Relaxed structures: BaZnAl3

In BaZnAl3, every Al atom was replaced by Si, Ga or In. Each began in the structure of BaZnAl3, and the atoms and the lattice relaxed within its symmetry.

BaZnAl3 (I-4m2), relaxed in optB86b-vdW (VASP):
{"group": "I-4m2", "cell": {"a": 4.524, "c": 11.195}, "sites": [["Al", "2d", 0, 0.5, 0.75], ["Al", "4e", 0, 0, 0.3796], ["Ba", "2a", 0, 0, 0], ["Zn", "2c", 0, 0.5, 0.25]]}

BaZnAl3 (I-4m2), relaxed in r2SCAN-L (VASP):
{"group": "I-4m2", "cell": {"a": 4.515, "c": 11.228}, "sites": [["Al", "2d", 0, 0.5, 0.75], ["Al", "4e", 0, 0, 0.379], ["Ba", "2a", 0, 0, 0], ["Zn", "2c", 0, 0.5, 0.25]]}

BaZnAl3 (I-4m2), relaxed in r2SCAN+D4+SOC (our DFT code):
{"group": "I-4m2", "cell": {"a": 4.5, "c": 11.289}, "sites": [["Al", "2d", 0, 0.5, 0.75], ["Al", "4e", 0, 0, 0.3793], ["Ba", "2a", 0, 0, 0], ["Zn", "2c", 0, 0.5, 0.25]]}

BaZnAl3 (I-4m2), relaxed in HSE06 (our DFT code):
{"group": "I-4m2", "cell": {"a": 4.502, "c": 11.429}, "sites": [["Al", "2d", 0, 0.5, 0.75], ["Al", "4e", 0, 0, 0.3812], ["Ba", "2a", 0, 0, 0], ["Zn", "2c", 0, 0.5, 0.25]]}

BaZnAl3 (I-4m2), relaxed in LDA (SIESTA):
{"group": "I-4m2", "cell": {"a": 4.41, "c": 11.152}, "sites": [["Al", "2d", 0, 0.5, 0.75], ["Al", "4e", 0, 0, 0.3805], ["Ba", "2a", 0, 0, 0], ["Zn", "2c", 0, 0.5, 0.25]]}

BaZnSi3 (I-4m2), relaxed in PBEsol (our DFT code):
{"group": "I-4m2", "cell": {"a": 4.613, "c": 9.33}, "sites": [["Ba", "2a", 0, 0, 0], ["Si", "2d", 0, 0.5, 0.75], ["Si", "4e", 0, 0, 0.3684], ["Zn", "2c", 0, 0.5, 0.25]]}

BaZnSi3 (I-4m2), relaxed in optB86b-vdW (VASP):
{"group": "I-4m2", "cell": {"a": 4.669, "c": 9.391}, "sites": [["Ba", "2a", 0, 0, 0], ["Si", "2d", 0, 0.5, 0.75], ["Si", "4e", 0, 0, 0.3689], ["Zn", "2c", 0, 0.5, 0.25]]}

BaZnSi3 (I-4m2), relaxed in r2SCAN-L (VASP):
{"group": "I-4m2", "cell": {"a": 4.678, "c": 9.421}, "sites": [["Ba", "2a", 0, 0, 0], ["Si", "2d", 0, 0.5, 0.75], ["Si", "4e", 0, 0, 0.3689], ["Zn", "2c", 0, 0.5, 0.25]]}

BaZnSi3 (I-4m2), relaxed in r2SCAN+D4+SOC (our DFT code):
{"group": "I-4m2", "cell": {"a": 4.647, "c": 9.405}, "sites": [["Ba", "2a", 0, 0, 0], ["Si", "2d", 0, 0.5, 0.75], ["Si", "4e", 0, 0, 0.3687], ["Zn", "2c", 0, 0.5, 0.25]]}

BaZnSi3 (I-4m2), relaxed in HSE06 (our DFT code):
{"group": "I-4m2", "cell": {"a": 4.657, "c": 9.449}, "sites": [["Ba", "2a", 0, 0, 0], ["Si", "2d", 0, 0.5, 0.75], ["Si", "4e", 0, 0, 0.3693], ["Zn", "2c", 0, 0.5, 0.25]]}

BaZnSi3 (I-4m2), relaxed in LDA (SIESTA):
{"group": "I-4m2", "cell": {"a": 4.586, "c": 9.306}, "sites": [["Ba", "2a", 0, 0, 0], ["Si", "2d", 0, 0.5, 0.75], ["Si", "4e", 0, 0, 0.3683], ["Zn", "2c", 0, 0.5, 0.25]]}

BaZnGa3 (I-4m2), relaxed in PBEsol (our DFT code):
{"group": "I-4m2", "cell": {"a": 4.46, "c": 10.732}, "sites": [["Ba", "2a", 0, 0, 0], ["Ga", "2d", 0, 0.5, 0.75], ["Ga", "4e", 0, 0, 0.3788], ["Zn", "2c", 0, 0.5, 0.25]]}

BaZnGa3 (I-4m2), relaxed in optB86b-vdW (VASP):
{"group": "I-4m2", "cell": {"a": 4.507, "c": 10.822}, "sites": [["Ba", "2a", 0, 0, 0], ["Ga", "2d", 0, 0.5, 0.75], ["Ga", "4e", 0, 0, 0.3789], ["Zn", "2c", 0, 0.5, 0.25]]}

BaZnGa3 (I-4m2), relaxed in r2SCAN-L (VASP):
{"group": "I-4m2", "cell": {"a": 4.515, "c": 10.847}, "sites": [["Ba", "2a", 0, 0, 0], ["Ga", "2d", 0, 0.5, 0.75], ["Ga", "4e", 0, 0, 0.3784], ["Zn", "2c", 0, 0.5, 0.25]]}

BaZnGa3 (I-4m2), relaxed in r2SCAN+D4+SOC (our DFT code):
{"group": "I-4m2", "cell": {"a": 4.481, "c": 10.81}, "sites": [["Ba", "2a", 0, 0, 0], ["Ga", "2d", 0, 0.5, 0.75], ["Ga", "4e", 0, 0, 0.3784], ["Zn", "2c", 0, 0.5, 0.25]]}

BaZnGa3 (I-4m2), relaxed in HSE06 (our DFT code):
{"group": "I-4m2", "cell": {"a": 4.49, "c": 11.081}, "sites": [["Ba", "2a", 0, 0, 0], ["Ga", "2d", 0, 0.5, 0.75], ["Ga", "4e", 0, 0, 0.3808], ["Zn", "2c", 0, 0.5, 0.25]]}

BaZnGa3 (I-4m2), relaxed in LDA (SIESTA):
{"group": "I-4m2", "cell": {"a": 4.41, "c": 10.648}, "sites": [["Ba", "2a", 0, 0, 0], ["Ga", "2d", 0, 0.5, 0.75], ["Ga", "4e", 0, 0, 0.3793], ["Zn", "2c", 0, 0.5, 0.25]]}

BaZnIn3 (I-4m2), relaxed in optB86b-vdW (VASP):
{"group": "I-4m2", "cell": {"a": 4.814, "c": 12.0}, "sites": [["Ba", "2a", 0, 0, 0], ["In", "2d", 0, 0.5, 0.75], ["In", "4e", 0, 0, 0.3809], ["Zn", "2c", 0, 0.5, 0.25]]}

BaZnIn3 (I-4m2), relaxed in r2SCAN+D4+SOC (our DFT code):
{"group": "I-4m2", "cell": {"a": 4.791, "c": 12.021}, "sites": [["Ba", "2a", 0, 0, 0], ["In", "2d", 0, 0.5, 0.75], ["In", "4e", 0, 0, 0.3809], ["Zn", "2c", 0, 0.5, 0.25]]}

BaZnIn3 (I-4m2), relaxed in HSE06 (our DFT code):
{"group": "I-4m2", "cell": {"a": 4.815, "c": 12.166}, "sites": [["Ba", "2a", 0, 0, 0], ["In", "2d", 0, 0.5, 0.75], ["In", "4e", 0, 0, 0.3821], ["Zn", "2c", 0, 0.5, 0.25]]}

BaZnIn3 (I-4m2), relaxed in LDA (SIESTA):
{"group": "I-4m2", "cell": {"a": 4.693, "c": 11.795}, "sites": [["Ba", "2a", 0, 0, 0], ["In", "2d", 0, 0.5, 0.75], ["In", "4e", 0, 0, 0.3816], ["Zn", "2c", 0, 0.5, 0.25]]}

BaZnSi3 (I-4m2), held on the lattice of BaZnAl3, relaxed in r2SCAN (our DFT code):
{"group": "I-4m2", "cell": {"a": 4.523, "c": 11.31}, "sites": [["Ba", "2a", 0, 0, 0], ["Si", "2d", 0, 0.5, 0.75], ["Si", "4e", 0, 0, 0.3539], ["Zn", "2c", 0, 0.5, 0.25]]}

BaZnSi3 (I-4m2), held on the lattice of BaZnAl3, relaxed in PBEsol (our DFT code):
{"group": "I-4m2", "cell": {"a": 4.468, "c": 11.211}, "sites": [["Ba", "2a", 0, 0, 0], ["Si", "2d", 0, 0.5, 0.75], ["Si", "4e", 0, 0, 0.3591], ["Zn", "2c", 0, 0.5, 0.25]]}

BaZnSi3 (I-4m2), held on the lattice of BaZnAl3, relaxed in optB86b-vdW (VASP):
{"group": "I-4m2", "cell": {"a": 4.523, "c": 11.197}, "sites": [["Ba", "2a", 0, 0, 0], ["Si", "2d", 0, 0.5, 0.75], ["Si", "4e", 0, 0, 0.3604], ["Zn", "2c", 0, 0.5, 0.25]]}

BaZnSi3 (I-4m2), held on the lattice of BaZnAl3, relaxed in r2SCAN-L (VASP):
{"group": "I-4m2", "cell": {"a": 4.515, "c": 11.228}, "sites": [["Ba", "2a", 0, 0, 0], ["Si", "2d", 0, 0.5, 0.75], ["Si", "4e", 0, 0, 0.3553], ["Zn", "2c", 0, 0.5, 0.25]]}

BaZnSi3 (I-4m2), held on the lattice of BaZnAl3, relaxed in r2SCAN+D4+SOC (our DFT code):
{"group": "I-4m2", "cell": {"a": 4.501, "c": 11.285}, "sites": [["Ba", "2a", 0, 0, 0], ["Si", "2d", 0, 0.5, 0.75], ["Si", "4e", 0, 0, 0.3547], ["Zn", "2c", 0, 0.5, 0.25]]}

BaZnSi3 (I-4m2), held on the lattice of BaZnAl3, relaxed in HSE06 (our DFT code):
{"group": "I-4m2", "cell": {"a": 4.502, "c": 11.431}, "sites": [["Ba", "2a", 0, 0, 0], ["Si", "2d", 0, 0.5, 0.75], ["Si", "4e", 0, 0, 0.3599], ["Zn", "2c", 0, 0.5, 0.25]]}

BaZnSi3 (I-4m2), held on the lattice of BaZnAl3, relaxed in LDA (SIESTA):
{"group": "I-4m2", "cell": {"a": 4.409, "c": 11.152}, "sites": [["Ba", "2a", 0, 0, 0], ["Si", "2d", 0, 0.5, 0.75], ["Si", "4e", 0, 0, 0.3623], ["Zn", "2c", 0, 0.5, 0.25]]}
